Relaxed structures: Pd8PI

In Pd8PI, one P atom in 4 was replaced by As or Te. All runs used one cell of 40 atoms, in which the atoms and the lattice relaxed.

As substituting for P in Pd8PI (P-4), 1 in 4, relaxed in PBE:
{"group": "I-4", "cell": {"a": 10.639, "c": 11.785}, "sites": [["As", "2d", 0, 0.5, 0.75], ["I", "8g", 0.2492, 0.7504, 0.9987], ["P", "2c", 0, 0.5, 0.25], ["P", "4e", 0, 0, 0.2498], ["Pd", "8g", 0.0548, 0.371, 0.5826], ["Pd", "8g", 0.0554, 0.8753, 0.0859], ["Pd", "8g", 0.0571, 0.3763, 0.0861], ["Pd", "8g", 0.0582, 0.8765, 0.5858], ["Pd", "8g", 0.1063, 0.8213, 0.3176], ["Pd", "8g", 0.1078, 0.8202, 0.8158], ["Pd", "8g", 0.1116, 0.322, 0.3155], ["Pd", "8g", 0.1153, 0.3147, 0.8179]]}

Te substituting for P in Pd8PI (P-4), 1 in 4, relaxed in PBE:
{"group": "I-4", "cell": {"a": 10.742, "c": 11.712}, "sites": [["I", "8g", 0.2484, 0.2484, 0.003], ["P", "2c", 0, 0.5, 0.25], ["P", "4e", 0, 0, 0.2499], ["Pd", "8g", 0.05, 0.3615, 0.5757], ["Pd", "8g", 0.0543, 0.875, 0.0857], ["Pd", "8g", 0.056, 0.3755, 0.086], ["Pd", "8g", 0.0602, 0.8778, 0.5854], ["Pd", "8g", 0.1008, 0.8213, 0.3205], ["Pd", "8g", 0.1042, 0.8206, 0.8167], ["Pd", "8g", 0.1136, 0.3235, 0.315], ["Pd", "8g", 0.1226, 0.3074, 0.8168], ["Te", "2d", 0, 0.5, 0.75]]}
